Relaxed structures: TiCrAlC

In TiCrAlC, every Ti atom was replaced by Nb, Hf or Ta. Each began in the structure of TiCrAlC, and the atoms and the lattice relaxed within its symmetry.

HfCrAlC (P63mc), held on the lattice of TiCrAlC, spin-polarized, relaxed in PBE (VASP):
{"group": "P6_3mc", "cell": {"a": 2.943, "c": 13.206}, "sites": [["Al", "2b", "1/3", "2/3", 0.2358], ["C", "2a", 0, 0, 0.0155], ["Cr", "2b", "1/3", "2/3", 0.5885], ["Hf", "2b", "1/3", "2/3", 0.9101]]}
